CuZn5O6 (P-4m2)

CuZn5O6 was modelled from MgZn5O6 (P-4m2; itself made from ZnO by substitution) by replacing Mg by Cu.

Structure relaxed by PBE in the program VASP. Relaxed separately: the machine-learned potential SevenNet-l3i5.

Computing times, on virtual CPUs of a shared server
Method | k-points | One run
PBE (VASP) | 10×10×3 | 4.8 min on 4 CPUs
SevenNet-l3i5 | n/a | 1.5 s on 1 CPU
One run is the wall time to compute the 12-atom cell from scratch, at fixed geometry with those k-points, plus any analysis of its bands, orbitals and charges, which differs between methods.

The density of states is a broadened average over interpolated bands, and can be 20% or more from the value at the Fermi level itself. PBE often misses the gap of magnetic compounds like this one. The spins were started parallel, and another order may lie lower.

The crystal is tetragonal (P-4m2). Its primitive cell in extended XYZ format, in Å:
12
Lattice="3.2636 0 0 0 0 -3.2636 0 13.8641 0" pbc="T T T"
O 0 10.379 -1.632
O 1.632 12.702 0
O 0 1.162 -1.632
O 1.632 3.485 0
O 0 5.791 -1.632
O 1.632 8.073 0
Cu 1.632 6.932 -1.632
Zn 0 9.212 0
Zn 1.632 11.54 -1.632
Zn 0 0 0
Zn 1.632 2.324 -1.632
Zn 0 4.652 0

Property | PBE | SevenNet-l3i5
Formation energy (eV/atom) | −1.244 | −1.239
Spin moment per atom (μB) | 0.08 | n/a
Volume per atom (Å³) | 12.31 | 12.30
Bulk modulus (GPa) | n/a | 130
Density of states within 0.4 eV of E_F (states/eV per atom) | 0.23 | n/a

It has no band gap in PBE, and the states at the Fermi level are mainly Cu d and O p.

At 0 K, SevenNet-l3i5 finds no imaginary vibration in a supercell of 48 atoms.